Ni4Al2BiSb (Pm)

This crystal was built from Ni2AlBi (Pmn21; itself made from NiGe by substitution) by replacing 50% of the Bi by Sb in an ordered pattern.

Method
Structure relaxed by LDA in the program VASP. Relaxed separately: the machine-learned potential PET-OMat-S.

Computing times, on virtual CPUs of a shared server
Method | k-points | One run
LDA (VASP) | 7×9×6 | 4.3 min on 1 CPU
r2SCAN (VASP) | 7×9×6 | 5.3 min on 4 CPUs
PET-OMat-S | n/a | under 1 s on 1 CPU
One run is the wall time to compute the 8-atom cell from scratch, at fixed geometry with those k-points, plus any analysis of its bands, orbitals and charges, which differs between methods.

The density of states is a broadened average over interpolated bands, and can be 20% or more from the value at the Fermi level itself. The properties listed below are for a state with no moment on Ni.

Properties
Property | LDA | PET-OMat-S
Formation energy (eV/atom) | −0.291 | −0.234
Volume per atom (Å³) | 14.45 | 15.32
Bulk modulus (GPa) | n/a | 115
Density of states at E_F (states/eV per atom) | 0.40 | n/a

It has no band gap in LDA, and the states at the Fermi level are mainly Ni d.

Stability
At 0 K, PET-OMat-S finds no imaginary vibration in a supercell of 64 atoms.

Structure
The crystal is monoclinic, Pm (No. 6), with a = 5.226 Å, b = 3.842 Å, c = 5.756 Å, β = 90.3°. Its sites are Al 1a (0.125, 0, 0.573), 1b (0.639, 1/2, 0.432); Ni 1b (0.332, 1/2, 0.736), 1a (0.662, 0, 0.696), 1b (0.143, 1/2, 0.312), 1a (0.838, 0, 0.251); Sb 1b (0.883, 1/2, 0.920); Bi 1a (0.377, 0, 0.080).